Relaxed structures: SiGe

Films of SiGe with (001) faces were cut to different thicknesses. Hydrogen caps every broken bond. The in-plane lattice was held at the bulk's, and all atoms relaxed.

The (001) surface of SiGe (C2/c), 5.6 Å film, hydrogen-capped, relaxed in PBEsol (GPAW):
16
Lattice="5.5551 0.0007 0 -0.0001 5.5551 0 0 0 18.9678" pbc="T T F"
H 1.904 1.852 6.098
H 4.625 4.692 6.061
H 0.588 0.7 7.268
H 3.4 3.307 7.266
Si 2.321 2.272 7.479
Ge 5.067 5.133 7.486
Si 3.43 0.7 8.806
Ge 0.721 3.47 8.782
Ge 4.821 2.098 10.186
Si 2.112 4.869 10.162
Ge 0.475 0.435 11.482
Si 3.221 3.296 11.489
H 2.142 2.262 11.702
H 4.955 4.869 11.7
H 0.918 0.877 12.907
H 3.638 3.717 12.87

The (001) surface of SiGe (C2/c), 8.3 Å film, hydrogen-capped, relaxed in PBEsol (GPAW):
20
Lattice="5.5551 0.0007 0 -0.0001 5.5551 0 0 0 21.746" pbc="T T F"
H 3.926 4.083 6.446
H 0.013 0.328 6.453
H 1.333 1.193 6.514
H 3.069 2.779 6.587
Ge 4.797 4.935 7.397
Si 2.132 2.02 7.469
Ge 0.714 3.497 8.726
Si 3.427 0.667 8.86
Ge 4.836 2.105 10.169
Si 2.079 4.842 10.191
Ge 0.699 0.685 11.577
Si 3.437 3.485 11.555
Si 4.817 4.832 12.886
Ge 2.092 2.119 13.02
Ge 3.529 0.647 14.349
Si 0.614 3.537 14.277
H 5.343 2.739 15.232
H 1.374 4.474 15.159
H 4.478 1.418 15.293
H 2.678 5.331 15.3

The (001) surface of SiGe (C2/c), 11.1 Å film, hydrogen-capped, relaxed in PBEsol (GPAW):
24
Lattice="5.5551 0.0007 0 -0.0001 5.5551 0 0 0 24.5242" pbc="T T F"
H 1.925 1.887 6.095
H 4.653 4.707 6.067
H 0.591 0.716 7.313
H 3.412 3.309 7.32
Si 2.323 2.276 7.491
Ge 5.072 5.137 7.504
Si 3.388 0.661 8.804
Ge 0.691 3.438 8.792
Ge 4.779 2.06 10.185
Si 2.08 4.833 10.182
Ge 0.686 0.661 11.57
Si 3.464 3.523 11.568
Ge 2.072 2.136 12.954
Si 4.85 4.83 12.957
Ge 3.534 0.738 14.339
Si 0.678 3.52 14.342
Si 4.925 2.137 15.721
Ge 2.067 4.914 15.732
Si 0.436 0.522 17.033
Ge 3.241 3.216 17.02
H 2.167 2.082 17.211
H 4.901 5.044 17.204
H 0.833 0.911 18.43
H 3.66 3.646 18.457

The (001) surface of SiGe (C2/c), 13.9 Å film, hydrogen-capped, relaxed in PBEsol (GPAW):
28
Lattice="5.5551 0.0007 0 -0.0001 5.5551 0 0 0 27.3024" pbc="T T F"
H 0.034 0.286 6.455
H 1.303 1.208 6.506
H 3.028 2.803 6.548
H 3.941 4.054 6.491
Si 2.119 2.031 7.448
Ge 4.811 4.925 7.426
Si 3.425 0.693 8.844
Ge 0.73 3.489 8.751
Ge 4.831 2.107 10.181
Si 2.1 4.858 10.187
Ge 0.685 0.661 11.575
Si 3.464 3.523 11.566
Ge 2.077 2.133 12.953
Si 4.842 4.832 12.962
Ge 3.499 0.711 14.35
Si 0.643 3.476 14.34
Si 4.889 2.099 15.736
Ge 2.027 4.874 15.728
Si 0.668 0.734 17.115
Ge 3.473 3.465 17.121
Si 2.059 2.059 18.458
Ge 4.855 4.92 18.552
Si 3.397 0.753 19.854
Ge 0.735 3.445 19.876
H 4.169 1.662 20.754
H 5.419 2.576 20.811
H 1.652 4.224 20.847
H 2.574 5.492 20.797
